Crystal record: Hf4Si4P2ICl (I4mm)

Hf4Si4P2ICl was modelled from Hf2Si2PI (P4mm; itself made from HfSiS by substitution) by replacing 50% of the I by Cl in an ordered pattern.

PBEsol: plane-wave DFT (Quantum ESPRESSO), gave the structure
PET-OMat-S: machine-learned potential, relaxed for itself

Computing times, on virtual CPUs of a shared server
Method | k-points | One run
PBEsol (Quantum ESPRESSO) | 7×7×7 | 2.4 min on 8 CPUs
MS2 (VASP) | 7×7×7 | not given
PET-OMat-S | n/a | under 1 s on 1 CPU
One run is the wall time to compute the 12-atom cell from scratch, at fixed geometry with those k-points, plus any analysis of its bands, orbitals and charges, which differs between methods.

The density of states is a broadened average over interpolated bands, and can be 20% or more from the value at the Fermi level itself. The formation energy's elemental references include the I2 molecule and orthorhombic P.

The crystal is tetragonal, I4mm (No. 107), with a = 5.003 Å, c = 16.936 Å. Its sites are Si 8c (0.249, 0.249, 0.0014); P 4b (0, 1/2, 0.1822); Cl 2a (0, 0, 0.3181); I 2a (0, 0, 0.7982); Hf 4b (0, 1/2, 0.3790), 2a (0, 0, 0.1296), 2a (0, 0, 0.6262).

Formation energy (eV/atom): PBEsol gives −0.794, PET-OMat-S gives −0.700
Volume per atom (Å³): PBEsol gives 17.66, PET-OMat-S gives 18.17
Bulk modulus (GPa): PET-OMat-S gives 102
Density of states within 0.4 eV of E_F (states/eV per atom): PBEsol gives 0.24

It has no band gap in PBEsol.

At 0 K, PET-OMat-S finds no imaginary vibration in a supercell of 48 atoms. Its PBEsol energy of mixing from Hf2Si2PI and Hf2Si2PCl in the P4mm structure is +25 meV/atom.